Crystal record: Ag2ZnSiS2Te2 (Fmm2)

This crystal was built from Ag2CdSiS2Se2 (Fmm2) by replacing Cd by Zn, then replacing Se by Te.

How was it computed?
The geometry is from r2SCAN (our DFT code, 500 eV cutoff) under symmetry constraints. Values from the hybrid HSE06 (VASP) and PBEsol (our DFT code) follow a separate relaxation.

Computing times, on virtual CPUs of a shared AMD EPYC server
Method | k-points | One run
r2SCAN (our DFT code) | 7×7×7 | 2.4 min on 1 CPU
PBEsol (our DFT code) | 7×7×7 | 78 s on 1 CPU
HSE06 (VASP) | 3×3×3 | not given
One run is the wall time to compute the 8-atom cell from scratch, at fixed geometry with those k-points, plus any analysis of its bands, orbitals and charges, which differs between methods. Semilocal runs correct the energies, forces and stresses of HSE06 (VASP) for a coarse k-mesh, and a single run's time leaves them out.

Spin-orbit coupling is left out of the properties listed below, though the crystal holds Te. The formation energy's elemental references include the S8 molecule. The HSE06 k-mesh is coarse, which can put its gap about 0.05 eV off. The density of states is a broadened average over interpolated bands, and can be 20% or more from the value at the Fermi level itself.

Where are the atoms?
The crystal is orthorhombic (Fmm2). Its primitive cell in POSCAR format:
Ag2ZnSiS2Te2
1.0
0 4.1728 6.15
3.9275 0 6.15
3.9275 4.1728 0
Si S Te Ag Zn
1 2 2 2 1
Direct
0.274 0.274 0.726
0.6025 0.146 0.3975
0.146 0.6025 0.854
0.3908 0.9116 0.0884
0.9116 0.3908 0.6092
0.4895 0.4895 0.0105
0.9895 0.9895 0.5105
0.7716 0.7716 0.2284

What does the calculation predict?
Property | Method and value
Band gap (eV) | r2SCAN gives 0.20, HSE06 gives 0.69, PBEsol gives 0.00
Formation energy (eV/atom) | r2SCAN gives −0.344, HSE06 gives −0.367, PBEsol gives −0.246
Volume per atom (Å³) | r2SCAN gives 25.20, HSE06 gives 25.42, PBEsol gives 24.38
Bulk modulus (GPa) | PBEsol gives 58
Density of states within 0.4 eV of E_F (states/eV per atom) | PBEsol gives 0.08
Shear modulus (GPa) | PBEsol gives 17

What is known of its stability?
At 0 K, r2SCAN finds no imaginary vibration at the zone centre.